Relaxed structures: PbHfO2S

In PbHfO2S, every Pb atom was replaced by Ge, Sn or Ba. Each began in the structure of PbHfO2S, and the atoms and the lattice relaxed within its symmetry.

PbHfO2S (P4/mmm), unstable to distortion according to a learned potential, relaxed in r2SCAN (VASP):
{"group": "P4/mmm", "cell": {"a": 4.1, "c": 5.144}, "sites": [["Hf", "1d", 0.5, 0.5, 0.5], ["O", "2e", 0, 0.5, 0.5], ["Pb", "1a", 0, 0, 0], ["S", "1c", 0.5, 0.5, 0]]}

PbHfO2S (P4/mmm), unstable to distortion according to a learned potential, relaxed in AM05 (VASP):
{"group": "P4/mmm", "cell": {"a": 4.086, "c": 5.11}, "sites": [["Hf", "1d", 0.5, 0.5, 0.5], ["O", "2e", 0, 0.5, 0.5], ["Pb", "1a", 0, 0, 0], ["S", "1c", 0.5, 0.5, 0]]}

GeHfO2S (P4/mmm), unstable to distortion according to a learned potential, relaxed in r2SCAN (VASP):
{"group": "P4/mmm", "cell": {"a": 3.999, "c": 5.193}, "sites": [["Ge", "1a", 0, 0, 0], ["Hf", "1d", 0.5, 0.5, 0.5], ["O", "2e", 0, 0.5, 0.5], ["S", "1c", 0.5, 0.5, 0]]}

GeHfO2S (P4/mmm), unstable to distortion according to a learned potential, relaxed in PBEsol (GPAW):
{"group": "P4/mmm", "cell": {"a": 4.012, "c": 5.138}, "sites": [["Ge", "1a", 0, 0, 0], ["Hf", "1d", 0.5, 0.5, 0.5], ["O", "2e", 0, 0.5, 0.5], ["S", "1c", 0.5, 0.5, 0]]}

GeHfO2S (P4/mmm), unstable to distortion according to a learned potential, relaxed in AM05 (VASP):
{"group": "P4/mmm", "cell": {"a": 3.993, "c": 5.148}, "sites": [["Ge", "1a", 0, 0, 0], ["Hf", "1d", 0.5, 0.5, 0.5], ["O", "2e", 0, 0.5, 0.5], ["S", "1c", 0.5, 0.5, 0]]}

SnHfO2S (P4/mmm), unstable to distortion according to a learned potential, relaxed in r2SCAN (VASP):
{"group": "P4/mmm", "cell": {"a": 4.068, "c": 5.164}, "sites": [["Hf", "1d", 0.5, 0.5, 0.5], ["O", "2e", 0, 0.5, 0.5], ["S", "1c", 0.5, 0.5, 0], ["Sn", "1a", 0, 0, 0]]}

SnHfO2S (P4/mmm), unstable to distortion according to a learned potential, relaxed in PBEsol (GPAW):
{"group": "P4/mmm", "cell": {"a": 4.077, "c": 5.118}, "sites": [["Hf", "1d", 0.5, 0.5, 0.5], ["O", "2e", 0, 0.5, 0.5], ["S", "1c", 0.5, 0.5, 0], ["Sn", "1a", 0, 0, 0]]}

SnHfO2S (P4/mmm), unstable to distortion according to a learned potential, relaxed in AM05 (VASP):
{"group": "P4/mmm", "cell": {"a": 4.058, "c": 5.123}, "sites": [["Hf", "1d", 0.5, 0.5, 0.5], ["O", "2e", 0, 0.5, 0.5], ["S", "1c", 0.5, 0.5, 0], ["Sn", "1a", 0, 0, 0]]}

BaHfO2S (P4/mmm), unstable to distortion according to a learned potential, relaxed in r2SCAN (VASP):
{"group": "P4/mmm", "cell": {"a": 4.216, "c": 5.05}, "sites": [["Ba", "1a", 0, 0, 0], ["Hf", "1d", 0.5, 0.5, 0.5], ["O", "2e", 0, 0.5, 0.5], ["S", "1c", 0.5, 0.5, 0]]}

BaHfO2S (P4/mmm), unstable to distortion according to a learned potential, relaxed in AM05 (VASP):
{"group": "P4/mmm", "cell": {"a": 4.197, "c": 5.027}, "sites": [["Ba", "1a", 0, 0, 0], ["Hf", "1d", 0.5, 0.5, 0.5], ["O", "2e", 0, 0.5, 0.5], ["S", "1c", 0.5, 0.5, 0]]}

BaHfO2S (P4/mmm), held on the lattice of PbHfO2S, relaxed in r2SCAN (VASP):
{"group": "P4/mmm", "cell": {"a": 4.1, "c": 5.144}, "sites": [["Ba", "1a", 0, 0, 0], ["Hf", "1d", 0.5, 0.5, 0.5], ["O", "2e", 0, 0.5, 0.5], ["S", "1c", 0.5, 0.5, 0]]}

BaHfO2S (P4/mmm), held on the lattice of PbHfO2S, relaxed in PBEsol (GPAW):
{"group": "P4/mmm", "cell": {"a": 4.104, "c": 5.11}, "sites": [["Ba", "1a", 0, 0, 0], ["Hf", "1d", 0.5, 0.5, 0.5], ["O", "2e", 0, 0.5, 0.5], ["S", "1c", 0.5, 0.5, 0]]}

BaHfO2S (P4/mmm), held on the lattice of PbHfO2S, relaxed in AM05 (VASP):
{"group": "P4/mmm", "cell": {"a": 4.086, "c": 5.11}, "sites": [["Ba", "1a", 0, 0, 0], ["Hf", "1d", 0.5, 0.5, 0.5], ["O", "2e", 0, 0.5, 0.5], ["S", "1c", 0.5, 0.5, 0]]}
